Sc2YAlO6 (Cm)

Sc2YAlO6 was built from Sc2GaAlO6 (Cm; itself made from Ga2O3 by substitution) by replacing Ga by Y.

How was it computed?
PBEsol: plane-wave DFT (VASP), gave the structure
MACE-MPA-0: machine-learned potential, relaxed for itself

Computing times, on virtual CPUs of a shared server
Method | k-points | One run
PBEsol (VASP) | 8×4×8 | 4.4 min on 1 CPU
MACE-MPA-0 | n/a | under 1 s on 1 CPU
One run is the wall time to compute the 10-atom cell from scratch, at fixed geometry with those k-points, plus any analysis of its bands, orbitals and charges, which differs between methods.

Where are the atoms?
The crystal is monoclinic, Cm (No. 8), with a = 11.505 Å, b = 3.163 Å, c = 6.831 Å, β = 105.9°. Its sites are O 2a (0.5236, 0, 0.786), 2a (0.4997, 0, 0.214), 2a (0.8265, 0, 0.469), 2a (0.1518, 0, 0.515), 2a (0.2108, 0, 0.145), 2a (0.7839, 0, 0.840); Al 2a (0.6541, 0, 0.358); Sc 2a (0.3452, 0, 0.666), 2a (0.1338, 0, 0.832); Y 2a (0.8707, 0, 0.175). Y has 6 O at 2.13 to 2.39 Å; Sc has 6 O at 1.99 to 2.33 Å; Al has 6 O at 1.78 to 2.36 Å.

What does the calculation predict?
Property | Method and value
Band gap (eV) | PBEsol gives 3.70
Formation energy (eV/atom) | PBEsol gives −3.384, MACE-MPA-0 gives −3.430
Volume per atom (Å³) | PBEsol gives 11.95, MACE-MPA-0 gives 13.00
Bulk modulus (GPa) | MACE-MPA-0 gives 77

In PBEsol the gap is direct; the valence edge is mainly O p; the conduction edge is mainly Sc d.

What is known of its stability?
At 0 K, MACE-MPA-0 finds no imaginary vibration in a supercell of 80 atoms.